Relaxed structures: Li2TeS3

Films of Li2TeS3 with (001) faces were cut to different thicknesses. Each has the bulk's composition, and bare surfaces. The in-plane lattice was held at the bulk's, and all atoms relaxed.

The (001) surface of Li2TeS3 (P21/c), 3.8 Å film, relaxed in PBEsol (VASP):
12
Lattice="5.3546 0 0 0 11.3244 0 0 0 14.9714" pbc="T T F"
S 1.291 4.834 6.475
S 1.291 8.509 6.472
S 1.479 1.011 6.59
Te 3.813 1.01 7.034
Li 4.03 4.727 6.961
Li 4.03 8.616 6.958
Te 1.458 6.673 7.938
Li 1.241 2.954 8.014
Li 1.241 10.389 8.01
S 3.792 6.673 8.381
S 3.98 2.847 8.5
S 3.98 10.496 8.497

The (001) surface of Li2TeS3 (P21/c), 11.5 Å film, relaxed in PBEsol (VASP):
36
Lattice="5.3546 0 0 0 11.3244 0 0 0 22.638" pbc="T T F"
S 1.372 4.831 6.445
S 1.335 8.575 6.433
S 1.424 1.046 6.628
Li 4.068 8.657 6.84
Te 3.735 0.953 6.926
Li 4.072 4.717 6.925
Te 1.439 6.713 7.881
Li 1.319 3.074 8.225
S 3.829 6.736 8.338
Li 1.246 10.356 8.326
S 3.982 10.481 8.437
S 4.074 2.78 8.451
S 1.156 8.501 10.314
S 1.28 0.826 10.372
S 1.346 4.554 10.411
Li 3.998 0.945 10.489
Li 3.88 8.253 10.52
Te 3.714 4.654 10.775
Te 1.39 10.317 11.863
Li 1.224 2.591 12.118
Li 1.106 6.607 12.149
S 3.758 10.217 12.227
S 3.947 2.839 12.324
S 3.824 6.488 12.266
S 1.122 4.818 14.201
S 1.03 8.442 14.187
S 1.275 1.074 14.3
Li 3.858 4.694 14.312
Li 3.785 8.737 14.413
Te 3.665 1.051 14.757
Te 1.369 6.615 15.712
Li 1.031 10.38 15.713
Li 1.036 2.995 15.798
S 3.679 6.708 16.01
S 3.769 2.913 16.205
S 3.731 10.493 16.193
